Tetragonal SrMgAgSn2 from first principles

The starting structure is a calculated one from the Open Quantum Materials Database.

Method
r2SCAN: meta-GGA DFT (our DFT code), gave the structure
PBEsol: plane-wave DFT (our DFT code), relaxed for itself
PET-OMAD-S: machine-learned potential, relaxed for itself
r2SCAN+D3(BJ): meta-GGA DFT (our DFT code), relaxed for itself

Computing times, on virtual CPUs of a shared AMD EPYC server
Method | k-points | One run
r2SCAN (our DFT code) | 9×9×9 | 66 s on 1 CPU
r2SCAN (VASP) | 9×9×9 | not given
PBEsol (our DFT code) | 9×9×9 | 44 s on 1 CPU
r2SCAN+D3(BJ) (our DFT code) | 9×9×9 | 35 s on 1 CPU
HSE06 (our DFT code) | 9×9×9 | 98 s on 12 CPUs
PET-OMAD-S | n/a | under 1 s on 1 CPU
One run is the wall time to compute the 5-atom cell from scratch, at fixed geometry with those k-points, plus any analysis of its bands, orbitals and charges, which differs between methods.

The density of states is a broadened average over interpolated bands, and can be 20% or more from the value at the Fermi level itself.

Properties
Property | r2SCAN | PBEsol | PET-OMAD-S | r2SCAN+D3(BJ)
Formation energy (eV/atom) | −0.470 | −0.457 | −0.445 | −0.483
Volume per atom (Å³) | 26.53 | 25.74 | 25.68 | 25.97
Bulk modulus (GPa) | n/a | 50 | 47 | n/a
Density of states at E_F (states/eV per atom) | 0.21 | 0.22 | n/a | 0.21
Shear modulus (GPa) | n/a | 25 | 24 | n/a
Debye temperature from elasticity (K) | n/a | 231 | 228 | n/a
Highest phonon at Γ (cm⁻¹) | n/a | 238 | 235 | n/a

It has no band gap in r2SCAN. It has none in HSE06 either.

Stability
At 0 K, PBEsol finds no imaginary vibration at the zone centre.

Structure
The crystal is tetragonal (I-4m2). Its primitive cell in fractional coordinates:
a, b, c = 4.643, 4.643, 6.974 Å; α, β, γ = 109.44°, 70.56°, 90°
Mg 0.25 0.25 0.5
Sr 0 0 0
Ag 0.75 0.75 0.5
Sn 0.3851 0.6149 0.2298
Sn 0.6149 0.3851 0.7702